Relaxed structures: YbNi2Ge2

One point defect at a time was put into YbNi2Ge2: Ni vacancy; B interstitial. The perfect cell has 25 atoms. Its lattice was held, and the atoms relaxed.

YbNi2Ge2 (I4/mmm), relaxed in r2SCAN:
{"group": "I4/mmm", "cell": {"a": 4.014, "c": 9.874}, "sites": [["Ge", "4e", 0, 0, 0.3708], ["Ni", "4d", 0, 0.5, 0.25], ["Yb", "2a", 0, 0, 0]]}

YbNi2Ge2 (I4/mmm), relaxed in PBEsol:
{"group": "I4/mmm", "cell": {"a": 3.986, "c": 9.83}, "sites": [["Ge", "4e", 0, 0, 0.3718], ["Ni", "4d", 0, 0.5, 0.25], ["Yb", "2a", 0, 0, 0]]}

YbNi2Ge2 (I4/mmm), relaxed in r2SCAN+rVV10:
{"group": "I4/mmm", "cell": {"a": 3.994, "c": 9.842}, "sites": [["Ge", "4e", 0, 0, 0.3714], ["Ni", "4d", 0, 0.5, 0.25], ["Yb", "2a", 0, 0, 0]]}

A neutral B interstitial in YbNi2Ge2 (I4/mmm), 25-atom cell, relaxed in r2SCAN:
{"group": "I4", "cell": {"a": 8.976, "c": 9.874}, "sites": [["B", "2a", 0, 0, 0.0171], ["Ge", "2a", 0, 0, 0.2221], ["Ge", "2a", 0, 0, 0.4634], ["Ge", "8c", 0.0963, 0.3026, 0.9322], ["Ge", "8c", 0.1031, 0.3023, 0.6769], ["Ni", "4b", 0, 0.5, 0.058], ["Ni", "8c", 0.0974, 0.8125, 0.0566], ["Ni", "8c", 0.1043, 0.7881, 0.561], ["Yb", "2a", 0, 0, 0.7764], ["Yb", "8c", 0.1017, 0.3015, 0.3121]]}

A neutral B interstitial in YbNi2Ge2 (I4/mmm), 25-atom cell, relaxed in PBEsol:
{"group": "I4", "cell": {"a": 8.912, "c": 9.83}, "sites": [["B", "2a", 0, 0, 0.0158], ["Ge", "2a", 0, 0, 0.2223], ["Ge", "2a", 0, 0, 0.4643], ["Ge", "8c", 0.0947, 0.3012, 0.9309], ["Ge", "8c", 0.1026, 0.3018, 0.6775], ["Ni", "4b", 0, 0.5, 0.0578], ["Ni", "8c", 0.0986, 0.8117, 0.0582], ["Ni", "8c", 0.1053, 0.7871, 0.56], ["Yb", "2a", 0, 0, 0.7762], ["Yb", "8c", 0.1014, 0.3013, 0.3123]]}

A neutral B interstitial in YbNi2Ge2 (I4/mmm), 25-atom cell, relaxed in r2SCAN+rVV10:
{"group": "I4", "cell": {"a": 8.931, "c": 9.842}, "sites": [["B", "2a", 0, 0, 0.0164], ["Ge", "2a", 0, 0, 0.2218], ["Ge", "2a", 0, 0, 0.4628], ["Ge", "8c", 0.0961, 0.3024, 0.9316], ["Ge", "8c", 0.1029, 0.3022, 0.6777], ["Ni", "4b", 0, 0.5, 0.0581], ["Ni", "8c", 0.0978, 0.8117, 0.0569], ["Ni", "8c", 0.1045, 0.7881, 0.5608], ["Yb", "2a", 0, 0, 0.7763], ["Yb", "8c", 0.1016, 0.3014, 0.3122]]}
